Relaxed structures: HfZr2TaSe8

A uniaxial stress strained HfZr2TaSe8 along [001]. Positive strain is tensile. Indices refer to the conventional cell of the ordered crystal (P2/m). On the hexagonal axes of the simpler crystal in which Hf and Ta aren't told apart, [001] is of the type <0001>. The atoms and the rest of the lattice relaxed, so that the only stress is the imposed one.

HfZr2TaSe8 (P2/m), -1.2% uniaxial strain along [001], relaxed in PBE+D3(BJ) (VASP):
{"group": "P2/m", "cell": {"a": 6.332, "b": 3.648, "c": 11.971, "beta": 90.04}, "sites": [["Hf", "1e", 0.5, 0.5, 0], ["Se", "2m", 0.3263, 0, 0.1335], ["Se", "2m", 0.3331, 0, 0.6368], ["Se", "2n", 0.16, 0.5, 0.8671], ["Se", "2n", 0.1669, 0.5, 0.3635], ["Ta", "1a", 0, 0, 0], ["Zr", "1c", 0, 0, 0.5], ["Zr", "1h", 0.5, 0.5, 0.5]]}

HfZr2TaSe8 (P2/m), -2.4% uniaxial strain along [001], relaxed in PBE+D3(BJ) (VASP):
{"group": "P2/m", "cell": {"a": 6.34, "b": 3.652, "c": 11.825, "beta": 90.04}, "sites": [["Hf", "1e", 0.5, 0.5, 0], ["Se", "2m", 0.3263, 0, 0.1346], ["Se", "2m", 0.3331, 0, 0.638], ["Se", "2n", 0.16, 0.5, 0.866], ["Se", "2n", 0.1668, 0.5, 0.3623], ["Ta", "1a", 0, 0, 0], ["Zr", "1c", 0, 0, 0.5], ["Zr", "1h", 0.5, 0.5, 0.5]]}

HfZr2TaSe8 (P2/m), -3.6% uniaxial strain along [001], relaxed in PBE+D3(BJ) (VASP):
{"group": "P2/m", "cell": {"a": 6.349, "b": 3.658, "c": 11.68, "beta": 90.04}, "sites": [["Hf", "1e", 0.5, 0.5, 0], ["Se", "2m", 0.3262, 0, 0.1357], ["Se", "2m", 0.3331, 0, 0.6392], ["Se", "2n", 0.1599, 0.5, 0.8649], ["Se", "2n", 0.1668, 0.5, 0.3612], ["Ta", "1a", 0, 0, 0], ["Zr", "1c", 0, 0, 0.5], ["Zr", "1h", 0.5, 0.5, 0.5]]}

HfZr2TaSe8 (P2/m), -3.6% uniaxial strain along [001], other dimensions held, relaxed in PBE+D3(BJ) (VASP):
{"group": "P2/m", "cell": {"a": 6.326, "b": 3.644, "c": 11.68, "beta": 90.04}, "sites": [["Hf", "1e", 0.5, 0.5, 0], ["Se", "2m", 0.3263, 0, 0.1361], ["Se", "2m", 0.3331, 0, 0.6397], ["Se", "2n", 0.16, 0.5, 0.8644], ["Se", "2n", 0.1669, 0.5, 0.3608], ["Ta", "1a", 0, 0, 0], ["Zr", "1c", 0, 0, 0.5], ["Zr", "1h", 0.5, 0.5, 0.5]]}
